Computed properties of MgCdSnSe2S (Cm)

MgCdSnSe2S was derived from MgCdSnS3 (P3m1; itself made from CdS by substitution) by replacing 66.7% of the S by Se in an ordered pattern.

HSE06: hybrid DFT (our DFT code), gave the structure
r2SCAN: meta-GGA DFT (our DFT code), relaxed for itself
PET-OMat-S: machine-learned potential, relaxed for itself

Computing times, on virtual CPUs of a shared AMD EPYC server
Method | k-points | One run
HSE06 (our DFT code) | 6×6×6 | 98 s on 12 CPUs
HSE06 (VASP) | 4×4×4 | not given
r2SCAN (our DFT code) | 6×6×6 | 2.4 min on 2 CPUs
mBEEF (VASP) | 6×6×6 | not given
r2SCAN+D3(BJ)-ATM (our DFT code) | 6×6×6 | 2.1 min on 2 CPUs
MN15 (VASP) | 4×4×4 | not given
PET-OMat-S | n/a | under 1 s on 1 CPU
One run is the wall time to compute the 12-atom cell from scratch, at fixed geometry with those k-points, plus any analysis of its bands, orbitals and charges, which differs between methods. Semilocal runs correct the energies, forces and stresses of HSE06 (VASP) for a coarse k-mesh, and a single run's time leaves them out.

The formation energy's elemental references include the S8 molecule.

Property | HSE06 | r2SCAN | PET-OMat-S
Band gap (eV) | 0.81 | 0.58 | n/a
Formation energy (eV/atom) | −0.785 | −0.840 | −0.705
Volume per atom (Å³) | 22.74 | 22.78 | 23.27
Bulk modulus (GPa) | n/a | n/a | 57
Harmonic-mean hole mass (m_e) | n/a | 0.48 | n/a

In HSE06 the gap is indirect; the conduction edge is mainly Cd s and Sn p. MN15 typically makes a semiconductor's gap 1.1 eV too wide. The hybrid MN15 in the program VASP disagrees on the band gap, giving 2.26 eV. Local-orbital LDA in the program GPAW disagrees on the band gap, giving 0.20 eV.

At 0 K, PBEsol in our DFT code finds no imaginary vibration at the zone centre. Its HSE06 energy of mixing from MgCdSnS3 and MgCdSnSe3 in the P3m1 structure is +6 meV/atom.

The crystal is monoclinic (Cm). Its primitive cell in extended XYZ format, in Å:
12
Lattice="0 0 3.9923 -0.0048 -6.9166 0 9.8827 3.4651 -1.9962" pbc="T T T"
Mg 6.634 2.285 0
Mg 6.632 -1.129 1.996
S 8.134 -2.282 0
S 5.242 0.009 0
Se 8.17 1.15 1.996
Se 5.2 -3.443 1.996
Se 1.549 -4.626 0
Se 1.461 -1.129 1.996
Cd 9.662 -3.38 1.996
Cd 9.771 -0.065 0
Sn 3.271 -2.27 0
Sn 3.427 1.094 1.996